Mn4B6O15 (P1)

The starting structure is that of Al4B6O15 (R3), with Al replaced by Mn.

Method
VASP relaxed the atoms and the lattice in PBE+U, with PBE PAW potentials (B, O, Mn_pv), a 520 eV cutoff, Gaussian smearing of 0.05 eV, U = 3.9 eV on Mn d and 4×4×4 k-points along the computed cell's own vectors. r2SCAN was run once at that geometry, with no U, from the same starting spins. The spins are collinear and spin–orbit coupling is left out, so no moment has an orbital part. An atom's moment is the part within a sphere round it, so the atoms' moments needn't add up to the cell's. In a test, such moments on V to Ni lay typically 0.2 to 0.4 μB from measured ordered moments. In a test, a search of spin orders like the one below ended with antiparallel spins for three in four known antiferromagnets, and with parallel ones for seven in eight ferromagnets.

Computing times, on virtual CPUs of a shared Intel Xeon server
Method | k-points | Work | Runs | Total CPU time
PBE+U (VASP) | 4×4×4 | 1 cell of 25 atoms, relaxed | 15 | 12 h
r2SCAN (VASP) | 4×4×4 | 1 cell of 25 atoms, fixed geometry | 1 | 95 min
A total includes any relaxation, mostly from another method's geometry, and further runs for band edges, spin states, other properties or references, whose cells and meshes can differ.

The PBE+U formation energy is against the pure elements, each relaxed by the same method but with no U on Mn. It includes the fitted corrections of Wang et al. (2021) that the Materials Project uses: −0.687 eV for each O and −1.668 eV for each Mn. In a test on known compounds, such values lay typically 0.05 eV per atom from measured enthalpies, and over 0.18 in one case of ten. It doesn't show whether the crystal is stable against other compounds.

Structure
The crystal is triclinic (P1). Its 25-atom cell in POSCAR format:
Mn4B6O15
1.0
6.3233 3.7676 2.2555
-6.1971 3.6136 2.1474
-0.0702 -7.348 2.1462
B O Mn
6 15 4
Direct
0.7446 0.8175 0.5079
0.4998 0.7297 0.8158
0.8085 0.5026 0.7379
0.4861 0.4084 0.1376
0.1383 0.4749 0.4026
0.4003 0.142 0.4773
0.4903 0.9279 0.8852
0.5901 0.3157 0.5143
0.3089 0.507 0.5936
0.523 0.603 0.3132
0.933 0.8932 0.4978
0.6975 0.7613 0.962
0.78 0.9595 0.7149
0.1691 0.0028 0.2743
0.0004 0.2722 0.1692
0.288 0.1785 0.9986
0.6456 0.4362 0.0928
0.4291 0.0907 0.6355
0.0882 0.6361 0.43
0.9557 0.712 0.7784
0.8848 0.4838 0.9245
0.2036 0.9069 0.719
0.7145 0.1968 0.9003
0.9009 0.7223 0.2003
0.0016 0.0008 0.9985

Spin moments in μB, in the same order of atoms:
PBE+U: 0.00 −0.01 0.00 0.00 0.00 0.00 −0.05 0.01 0.00 0.00 0.01 −0.08 0.06 0.03 0.00 −0.04 0.10 −0.02 −0.06 0.04 −0.03 3.90 3.91 −3.91 −3.85
r2SCAN: 0.00 −0.01 0.00 0.00 0.00 0.00 −0.02 0.01 0.00 0.00 0.00 −0.11 0.06 0.01 0.00 −0.04 0.08 0.01 −0.05 0.04 −0.02 3.77 3.79 −3.80 −3.73

Results
Property | Method and value
Net spin moment of the 25-atom cell | PBE+U gives 0.00 μB, r2SCAN gives 0.00 μB
Formation energy | PBE+U gives −2.477 eV/atom
Volume | PBE+U gives 12.07 Å³ per atom

In PBE+U the state given has antiparallel spins that cancel, and a gap at the computed k-points. Its spins started with sizes of 5 μB on Mn. The crystal was first relaxed from a start with parallel spins, and two other patterns of signs were then tried at that geometry. The lower lay 6 meV per atom of Mn below the first state, so it was relaxed in its turn and is the one given. The first had parallel spins, with a net moment of 16.00 μB for this cell. So small a difference leaves the true order open. The relaxation kept the symmetry of the atoms and their starting spins. Any distortions of under 0.02 Å were then averaged out. The crystal started in the space group R3 and ended in P1. That change may belong to this one state at 0 K, and need not be seen in a sample.